Relaxed structures: MgScMoO4

The amount of Ta in MgScMoO4 was varied, by putting it in place of one Mo atom in cells of 56 and 28 atoms. In each cell the atoms and the lattice relaxed.

MgScMoO4 (Imma), relaxed in r2SCAN+D3(BJ)-ATM:
{"group": "Imma", "cell": {"a": 5.61, "b": 6.359, "c": 8.875}, "sites": [["Mg", "4e", 0, 0.25, 0.3701], ["Mo", "4d", 0.25, 0.25, 0.75], ["O", "8h", 0, 0.0015, 0.7587], ["O", "8i", 0.2417, 0.25, 0.986], ["Sc", "4a", 0, 0, 0]]}

MgScMoO4 (Imma), relaxed in HSE06:
{"group": "Imma", "cell": {"a": 5.581, "b": 6.36, "c": 8.897}, "sites": [["Mg", "4e", 0, 0.25, 0.37], ["Mo", "4d", 0.25, 0.25, 0.75], ["O", "8h", 0, 0.0024, 0.7593], ["O", "8i", 0.2414, 0.25, 0.9852], ["Sc", "4a", 0, 0, 0]]}

Ta substituting for Mo in MgScMoO4 (Imma), 12.5% Ta, relaxed in r2SCAN (doubtful: the cells may differ in a second way, such as a distortion that only some of them made, so their differences needn't come from the stated change):
{"group": "C2/m", "cell": {"a": 11.356, "b": 12.745, "c": 10.514, "beta": 122.55}, "sites": [["Mg", "4i", 0.0651, 0.5, 0.3782], ["Mg", "4i", 0.0658, 0, 0.378], ["Mg", "8j", 0.0626, 0.2464, 0.8804], ["Mo", "2b", 0, 0.5, 0], ["Mo", "4f", 0.25, 0.25, 0.5], ["Mo", "4h", 0, 0.2489, 0.5], ["Mo", "4i", 0.2365, 0.5, 0.0002], ["O", "4i", 0.1179, 0, 0.2254], ["O", "4i", 0.1242, 0.5, 0.2382], ["O", "4i", 0.135, 0.5, 0.7631], ["O", "4i", 0.1354, 0, 0.7633], ["O", "8j", 0.1234, 0.2473, 0.7405], ["O", "8j", 0.1244, 0.3735, 0.0063], ["O", "8j", 0.1281, 0.119, 0.0117], ["O", "8j", 0.1286, 0.3749, 0.5061], ["O", "8j", 0.1304, 0.1255, 0.5075], ["O", "8j", 0.1379, 0.248, 0.2636], ["Sc", "8j", 0.2386, 0.3715, 0.7417], ["Sc", "8j", 0.2494, 0.3763, 0.2499], ["Ta", "2a", 0, 0, 0]]}

Ta substituting for Mo in MgScMoO4 (Imma), 12.5% Ta, relaxed in PBEsol (doubtful: the cells may differ in a second way, such as a distortion that only some of them made, so their differences needn't come from the stated change):
{"group": "C2/m", "cell": {"a": 11.299, "b": 12.717, "c": 10.458, "beta": 122.42}, "sites": [["Mg", "4i", 0.0647, 0.5, 0.3778], ["Mg", "4i", 0.0661, 0, 0.3788], ["Mg", "8j", 0.0625, 0.247, 0.8806], ["Mo", "2b", 0, 0.5, 0], ["Mo", "4f", 0.25, 0.25, 0.5], ["Mo", "4h", 0, 0.249, 0.5], ["Mo", "4i", 0.2392, 0.5, 0.0002], ["O", "4i", 0.119, 0, 0.2266], ["O", "4i", 0.1238, 0.5, 0.2368], ["O", "4i", 0.1351, 0, 0.7635], ["O", "4i", 0.1358, 0.5, 0.7637], ["O", "8j", 0.1222, 0.2473, 0.7388], ["O", "8j", 0.1244, 0.3749, 0.0056], ["O", "8j", 0.1277, 0.3739, 0.5046], ["O", "8j", 0.1289, 0.1199, 0.0118], ["O", "8j", 0.13, 0.1265, 0.5074], ["O", "8j", 0.1383, 0.2484, 0.2642], ["Sc", "8j", 0.2389, 0.3714, 0.7415], ["Sc", "8j", 0.2497, 0.3763, 0.2491], ["Ta", "2a", 0, 0, 0]]}

Ta substituting for Mo in MgScMoO4 (Imma), 12.5% Ta, relaxed in r2SCAN+D3(BJ)-ATM (doubtful: the cells may differ in a second way, such as a distortion that only some of them made, so their differences needn't come from the stated change):
{"group": "C2/m", "cell": {"a": 11.324, "b": 12.718, "c": 10.49, "beta": 122.53}, "sites": [["Mg", "4i", 0.0652, 0.5, 0.3782], ["Mg", "4i", 0.0659, 0, 0.3782], ["Mg", "8j", 0.0628, 0.2465, 0.8808], ["Mo", "2b", 0, 0.5, 0], ["Mo", "4f", 0.25, 0.25, 0.5], ["Mo", "4h", 0, 0.2488, 0.5], ["Mo", "4i", 0.2368, 0.5, 0.0001], ["O", "4i", 0.118, 0, 0.2256], ["O", "4i", 0.1241, 0.5, 0.2381], ["O", "4i", 0.1349, 0.5, 0.7631], ["O", "4i", 0.1351, 0, 0.7634], ["O", "8j", 0.1231, 0.2473, 0.7405], ["O", "8j", 0.1245, 0.3734, 0.0064], ["O", "8j", 0.1281, 0.1193, 0.0118], ["O", "8j", 0.1285, 0.375, 0.5059], ["O", "8j", 0.1303, 0.1253, 0.5075], ["O", "8j", 0.1377, 0.248, 0.2634], ["Sc", "8j", 0.2385, 0.3715, 0.7415], ["Sc", "8j", 0.2495, 0.3762, 0.2499], ["Ta", "2a", 0, 0, 0]]}

Ta substituting for Mo in MgScMoO4 (Imma), 12.5% Ta, relaxed in HSE06 (doubtful: the cells may differ in a second way, such as a distortion that only some of them made, so their differences needn't come from the stated change):
{"group": "C2/m", "cell": {"a": 11.306, "b": 12.727, "c": 10.43, "beta": 121.87}, "sites": [["Mg", "4i", 0.1908, 0.5, 0.6221], ["Mg", "4i", 0.191, 0, 0.6229], ["Mg", "8j", 0.1832, 0.2458, 0.1187], ["Mo", "2b", 0, 0.5, 0], ["Mo", "4f", 0.25, 0.25, 0.5], ["Mo", "4h", 0, 0.2507, 0.5], ["Mo", "4i", 0.2357, 0.5, 0.0003], ["O", "4i", 0.1057, 0, 0.2241], ["O", "4i", 0.1124, 0.5, 0.24], ["O", "4i", 0.1302, 0.5, 0.7656], ["O", "4i", 0.131, 0, 0.7653], ["O", "8j", 0.1151, 0.1184, 0.9861], ["O", "8j", 0.118, 0.254, 0.744], ["O", "8j", 0.1199, 0.3733, 0.9934], ["O", "8j", 0.1243, 0.3734, 0.4921], ["O", "8j", 0.1246, 0.1241, 0.4942], ["O", "8j", 0.1279, 0.2478, 0.2666], ["Sc", "8j", 0, 0.3763, 0.2488], ["Sc", "8j", 0.0043, 0.1295, 0.738], ["Ta", "2a", 0, 0, 0]]}

Ta substituting for Mo in MgScMoO4 (Imma), 25% Ta, relaxed in r2SCAN:
{"group": "P2/m", "cell": {"a": 5.672, "b": 6.387, "c": 8.864, "beta": 90.6}, "sites": [["Mg", "2m", 0.2431, 0, 0.3784], ["Mg", "2n", 0.2381, 0.5, 0.1184], ["Mo", "1d", 0.5, 0, 0], ["Mo", "1f", 0, 0.5, 0.5], ["Mo", "1h", 0.5, 0.5, 0.5], ["O", "2m", 0.0128, 0, 0.7723], ["O", "2m", 0.4971, 0, 0.7611], ["O", "2n", 0.0156, 0.5, 0.7351], ["O", "2n", 0.4985, 0.5, 0.7417], ["O", "4o", 0.2395, 0.2483, 0.9888], ["O", "4o", 0.2464, 0.25, 0.5066], ["Sc", "4o", 0.2641, 0.2533, 0.7448], ["Ta", "1a", 0, 0, 0]]}

Ta substituting for Mo in MgScMoO4 (Imma), 25% Ta, relaxed in PBEsol:
{"group": "P2/m", "cell": {"a": 5.654, "b": 6.369, "c": 8.828, "beta": 90.82}, "sites": [["Mg", "2m", 0.2441, 0, 0.3785], ["Mg", "2n", 0.238, 0.5, 0.1189], ["Mo", "1d", 0.5, 0, 0], ["Mo", "1f", 0, 0.5, 0.5], ["Mo", "1h", 0.5, 0.5, 0.5], ["O", "2m", 0.0137, 0, 0.7712], ["O", "2m", 0.4967, 0, 0.7615], ["O", "2n", 0.0162, 0.5, 0.7349], ["O", "2n", 0.4988, 0.5, 0.7396], ["O", "4o", 0.2416, 0.2472, 0.9897], ["O", "4o", 0.2475, 0.2522, 0.5057], ["Sc", "4o", 0.2639, 0.253, 0.7452], ["Ta", "1a", 0, 0, 0]]}

Ta substituting for Mo in MgScMoO4 (Imma), 25% Ta, relaxed in r2SCAN+D3(BJ)-ATM:
{"group": "P2/m", "cell": {"a": 5.656, "b": 6.373, "c": 8.848, "beta": 90.56}, "sites": [["Mg", "2m", 0.2425, 0, 0.3784], ["Mg", "2n", 0.2381, 0.5, 0.1181], ["Mo", "1d", 0.5, 0, 0], ["Mo", "1f", 0, 0.5, 0.5], ["Mo", "1h", 0.5, 0.5, 0.5], ["O", "2m", 0.013, 0, 0.7722], ["O", "2m", 0.4978, 0, 0.7612], ["O", "2n", 0.0153, 0.5, 0.7351], ["O", "2n", 0.499, 0.5, 0.7418], ["O", "4o", 0.2396, 0.2485, 0.9886], ["O", "4o", 0.2462, 0.2496, 0.5064], ["Sc", "4o", 0.2645, 0.2534, 0.7444], ["Ta", "1a", 0, 0, 0]]}

Ta substituting for Mo in MgScMoO4 (Imma), 25% Ta, relaxed in HSE06:
{"group": "P2/m", "cell": {"a": 5.677, "b": 6.361, "c": 8.857, "beta": 91.0}, "sites": [["Mg", "2m", 0.2335, 0, 0.6255], ["Mg", "2n", 0.2398, 0.5, 0.8847], ["Mo", "1d", 0.5, 0, 0], ["Mo", "1f", 0, 0.5, 0.5], ["Mo", "1h", 0.5, 0.5, 0.5], ["O", "2m", 0.0178, 0, 0.2253], ["O", "2m", 0.4994, 0, 0.2359], ["O", "2n", 0.0149, 0.5, 0.2663], ["O", "2n", 0.4997, 0.5, 0.251], ["O", "4o", 0.2394, 0.2461, 0.0147], ["O", "4o", 0.2423, 0.249, 0.4959], ["Sc", "4o", 0.2701, 0.2575, 0.2619], ["Ta", "1a", 0, 0, 0]]}
